Relaxed structures: AgCu7

The outermost plane of Ag on both faces of a (100) film of AgCu7 was replaced by Ti, Ni or Rh. The film has 32 atoms in its cell. They relaxed, at the in-plane lattice that an earlier step gave it.

A (100) film of AgCu7, about 7 Å thick, relaxed in PBEsol:
32
Lattice="14.393 0 0 0 3.6542 0 0 0 18.4812" pbc="T T F"
Ag 0 1.827 6.301
Cu 1.946 0 6.578
Cu 5.366 0 6.585
Cu 9.027 0 6.585
Cu 12.447 0 6.578
Cu 3.664 1.827 6.602
Cu 7.197 1.827 6.563
Cu 10.729 1.827 6.602
Cu 0 0 8.19
Cu 1.86 1.827 8.259
Cu 12.533 1.827 8.259
Cu 3.632 0 8.352
Ag 7.197 0 8.402
Cu 10.761 0 8.352
Cu 5.349 1.827 8.38
Cu 9.044 1.827 8.38
Cu 1.848 0 10.101
Cu 12.545 0 10.101
Ag 0 1.827 10.079
Cu 3.564 1.827 10.129
Cu 10.829 1.827 10.129
Cu 5.336 0 10.222
Cu 9.057 0 10.222
Cu 7.197 1.827 10.292
Cu 0 0 11.918
Cu 3.532 0 11.879
Cu 10.861 0 11.879
Cu 1.831 1.827 11.896
Cu 5.251 1.827 11.904
Cu 9.142 1.827 11.904
Cu 12.562 1.827 11.896
Ag 7.197 0 12.18

A (100) film of AgCu7, about 7 Å thick, relaxed in r2SCAN:
32
Lattice="14.393 0 0 0 3.6542 0 0 0 18.4812" pbc="T T F"
Ag 0 1.827 6.247
Cu 1.96 0 6.548
Cu 12.433 0 6.548
Cu 7.197 1.827 6.54
Cu 5.37 0 6.562
Cu 9.023 0 6.562
Cu 3.675 1.827 6.574
Cu 10.718 1.827 6.574
Cu 0 0 8.162
Cu 1.865 1.827 8.24
Cu 12.528 1.827 8.24
Cu 3.634 0 8.343
Cu 10.759 0 8.343
Ag 7.197 0 8.405
Cu 5.343 1.827 8.377
Cu 9.05 1.827 8.377
Cu 1.853 0 10.104
Cu 12.54 0 10.104
Ag 0 1.827 10.076
Cu 3.562 1.827 10.138
Cu 10.831 1.827 10.138
Cu 5.332 0 10.241
Cu 9.061 0 10.241
Cu 7.197 1.827 10.319
Cu 0 0 11.942
Cu 3.522 0 11.907
Cu 10.871 0 11.907
Cu 1.826 1.827 11.919
Cu 5.237 1.827 11.933
Cu 9.156 1.827 11.933
Cu 12.567 1.827 11.919
Ag 7.197 0 12.234

A (100) film of AgCu7, about 7 Å thick, with Ti for the outermost Ag, relaxed in PBEsol:
32
Lattice="14.393 0 0 0 3.6542 0 0 0 18.8831" pbc="T T F"
Cu 5.312 0 6.745
Cu 9.081 0 6.745
Ti 0 1.827 6.66
Cu 7.197 1.827 6.69
Cu 1.867 0 6.82
Cu 12.526 0 6.82
Cu 3.565 1.827 6.778
Cu 10.829 1.827 6.778
Cu 0 0 8.461
Cu 3.602 0 8.547
Ag 7.197 0 8.509
Cu 10.791 0 8.547
Cu 1.832 1.827 8.529
Cu 5.316 1.827 8.498
Cu 9.077 1.827 8.498
Cu 12.561 1.827 8.529
Cu 3.595 1.827 10.336
Cu 10.798 1.827 10.336
Cu 1.881 0 10.385
Cu 5.364 0 10.354
Cu 9.029 0 10.354
Cu 12.512 0 10.385
Ag 0 1.827 10.374
Cu 7.197 1.827 10.422
Cu 3.632 0 12.105
Cu 10.761 0 12.105
Cu 1.884 1.827 12.138
Cu 5.329 1.827 12.063
Cu 9.064 1.827 12.063
Cu 12.509 1.827 12.138
Cu 0 0 12.193
Ti 7.197 0 12.223

A (100) film of AgCu7, about 7 Å thick, with Ti for the outermost Ag, relaxed in r2SCAN:
32
Lattice="14.393 0 0 0 3.6542 0 0 0 18.8831" pbc="T T F"
Ti 0 1.827 6.62
Cu 5.307 0 6.716
Cu 9.086 0 6.716
Cu 3.558 1.827 6.748
Cu 7.197 1.827 6.658
Cu 10.835 1.827 6.748
Cu 1.868 0 6.798
Cu 12.525 0 6.798
Cu 0 0 8.453
Cu 3.599 0 8.538
Ag 7.197 0 8.497
Cu 10.794 0 8.538
Cu 1.834 1.827 8.523
Cu 5.305 1.827 8.481
Cu 9.088 1.827 8.481
Cu 12.559 1.827 8.523
Cu 3.597 1.827 10.345
Cu 10.796 1.827 10.345
Cu 1.891 0 10.402
Cu 5.363 0 10.361
Cu 9.03 0 10.361
Cu 12.502 0 10.402
Ag 0 1.827 10.386
Cu 7.197 1.827 10.43
Cu 3.638 0 12.135
Cu 10.755 0 12.135
Cu 5.329 1.827 12.085
Cu 9.064 1.827 12.085
Cu 0 0 12.225
Cu 1.89 1.827 12.167
Cu 12.503 1.827 12.167
Ti 7.197 0 12.263

A (100) film of AgCu7, about 7 Å thick, with Ni for the outermost Ag, relaxed in PBEsol:
32
Lattice="14.393 0 0 0 3.6542 0 0 0 18.8831" pbc="T T F"
Cu 7.197 1.827 6.612
Cu 5.235 0 6.712
Cu 9.158 0 6.712
Cu 3.462 1.827 6.812
Cu 10.931 1.827 6.812
Cu 1.699 0 6.894
Cu 12.694 0 6.894
Ni 0 1.827 7.012
Ag 7.197 0 8.383
Cu 5.301 1.827 8.436
Cu 9.092 1.827 8.436
Cu 3.557 0 8.539
Cu 10.836 0 8.539
Cu 0 0 8.636
Cu 1.815 1.827 8.615
Cu 12.578 1.827 8.615
Cu 7.197 1.827 10.247
Cu 5.382 0 10.268
Cu 9.011 0 10.268
Cu 3.64 1.827 10.345
Cu 10.753 1.827 10.345
Cu 1.895 0 10.447
Cu 12.498 0 10.447
Ag 0 1.827 10.5
Ni 7.197 0 11.871
Cu 5.497 1.827 11.989
Cu 8.896 1.827 11.989
Cu 3.735 0 12.071
Cu 10.658 0 12.071
Cu 1.962 1.827 12.171
Cu 12.431 1.827 12.171
Cu 0 0 12.271

A (100) film of AgCu7, about 7 Å thick, with Ni for the outermost Ag, relaxed in r2SCAN:
32
Lattice="14.393 0 0 0 3.6542 0 0 0 18.8831" pbc="T T F"
Cu 7.197 1.827 6.574
Cu 5.224 0 6.679
Cu 9.169 0 6.679
Cu 3.45 1.827 6.782
Cu 10.943 1.827 6.782
Cu 1.692 0 6.871
Cu 12.701 0 6.871
Ni 0 1.827 6.996
Ag 7.197 0 8.361
Cu 5.29 1.827 8.418
Cu 9.104 1.827 8.418
Cu 3.552 0 8.528
Cu 10.841 0 8.528
Cu 0 0 8.633
Cu 1.814 1.827 8.611
Cu 12.579 1.827 8.611
Cu 5.382 0 10.272
Cu 9.011 0 10.272
Cu 7.197 1.827 10.25
Cu 3.645 1.827 10.355
Cu 10.748 1.827 10.355
Cu 1.907 0 10.465
Cu 12.486 0 10.465
Ag 0 1.827 10.522
Ni 7.197 0 11.887
Cu 5.504 1.827 12.012
Cu 8.889 1.827 12.012
Cu 3.747 0 12.101
Cu 10.646 0 12.101
Cu 1.973 1.827 12.204
Cu 12.42 1.827 12.204
Cu 0 0 12.309

A (100) film of AgCu7, about 7 Å thick, with Rh for the outermost Ag, relaxed in PBEsol:
32
Lattice="14.393 0 0 0 3.6542 0 0 0 18.8831" pbc="T T F"
Cu 7.197 1.827 6.626
Cu 5.254 0 6.715
Cu 9.139 0 6.715
Rh 0 1.827 6.82
Cu 3.503 1.827 6.81
Cu 10.89 1.827 6.81
Cu 1.785 0 6.853
Cu 12.608 0 6.853
Ag 7.197 0 8.406
Cu 3.573 0 8.543
Cu 10.82 0 8.543
Cu 5.312 1.827 8.455
Cu 9.081 1.827 8.455
Cu 0 0 8.601
Cu 1.819 1.827 8.59
Cu 12.574 1.827 8.59
Cu 5.378 0 10.293
Cu 9.015 0 10.293
Cu 3.624 1.827 10.34
Cu 7.197 1.827 10.282
Cu 10.769 1.827 10.34
Cu 1.884 0 10.428
Cu 12.509 0 10.428
Ag 0 1.827 10.477
Cu 5.411 1.827 12.03
Cu 8.982 1.827 12.03
Cu 3.694 0 12.073
Rh 7.197 0 12.063
Cu 10.699 0 12.073
Cu 1.943 1.827 12.168
Cu 12.45 1.827 12.168
Cu 0 0 12.257

A (100) film of AgCu7, about 7 Å thick, with Rh for the outermost Ag, relaxed in r2SCAN:
32
Lattice="14.393 0 0 0 3.6542 0 0 0 18.8831" pbc="T T F"
Cu 7.197 1.827 6.594
Cu 5.248 0 6.687
Cu 9.145 0 6.687
Cu 1.791 0 6.829
Cu 12.602 0 6.829
Rh 0 1.827 6.789
Cu 3.502 1.827 6.784
Cu 10.891 1.827 6.784
Ag 7.197 0 8.394
Cu 5.305 1.827 8.444
Cu 9.088 1.827 8.444
Cu 3.572 0 8.535
Cu 10.821 0 8.535
Cu 0 0 8.587
Cu 1.818 1.827 8.58
Cu 12.575 1.827 8.58
Cu 5.379 0 10.303
Cu 9.014 0 10.303
Cu 3.624 1.827 10.348
Cu 7.197 1.827 10.296
Cu 10.769 1.827 10.348
Cu 1.891 0 10.439
Cu 12.502 0 10.439
Ag 0 1.827 10.489
Cu 3.695 0 12.099
Rh 7.197 0 12.095
Cu 10.698 0 12.099
Cu 5.406 1.827 12.054
Cu 8.987 1.827 12.054
Cu 1.948 1.827 12.196
Cu 12.445 1.827 12.196
Cu 0 0 12.289
